AgCuBi (I4/mmm)

This crystal was derived from AgCuSn (I4/mmm; itself made from CuAuSn by substitution) by replacing Sn by Bi.

Method
r2SCAN: meta-GGA DFT (VASP), gave the structure
PBEsol: plane-wave DFT (VASP), relaxed for itself
PET-MAD-S 1.6: machine-learned potential, relaxed for itself
MS-PBEl: meta-GGA DFT (VASP), relaxed for itself

Computing times, on virtual CPUs of a shared Intel Xeon server
Method | k-points | One run
r2SCAN (VASP) | 9×9×9 | not given
r2SCAN (GPAW) | 9×9×9 | 7.4 min on 8 CPUs
PBEsol (VASP) | 9×9×9 | not given
SCAN (VASP) | 9×9×9 | not given
MS-PBEl (VASP) | 9×9×9 | not given
HSE06 (VASP) | 8×8×8 | not given
PET-MAD-S 1.6 | n/a | under 1 s on 1 CPU
One run is the wall time to compute the 6-atom cell from scratch, at fixed geometry with those k-points, plus any analysis of its bands, orbitals and charges, which differs between methods. HSE06 (VASP) takes its exact exchange from every second k-point along each axis.

MS-PBEl is a meta-GGA “made simple”, meant for molecules on metals. The density of states is a broadened average over interpolated bands, and can be 20% or more from the value at the Fermi level itself.

Structure
Tetragonal, I4/mmm (No. 139), with a = 4.320 Å, c = 12.974 Å
Cu 4c (0, 1/2, 0)
Ag 4e (0, 0, 0.1209)
Bi 4e (0, 0, 0.3530)

Properties
Property | Method and value
Formation energy (eV/atom) | r2SCAN gives 0.138, PBEsol gives 0.098, PET-MAD-S 1.6 gives 0.134, MS-PBEl gives 0.095
Volume per atom (Å³) | r2SCAN gives 20.18, PBEsol gives 19.48, PET-MAD-S 1.6 gives 20.15, MS-PBEl gives 19.85
Bulk modulus (GPa) | PBEsol gives 84, PET-MAD-S 1.6 gives 73
Density of states at E_F (states/eV per atom) | r2SCAN gives 0.41, PBEsol gives 0.42, MS-PBEl gives 0.42
Shear modulus (GPa) | PET-MAD-S 1.6 gives 18
Debye temperature from elasticity (K) | PET-MAD-S 1.6 gives 164
Highest phonon at Γ (cm⁻¹) | PBEsol gives 186, PET-MAD-S 1.6 gives 166

It has no band gap in r2SCAN. It has none in HSE06 either.

Stability
At 0 K, PBEsol finds no imaginary vibration at the zone centre. In r2SCAN it is unstable against its elements.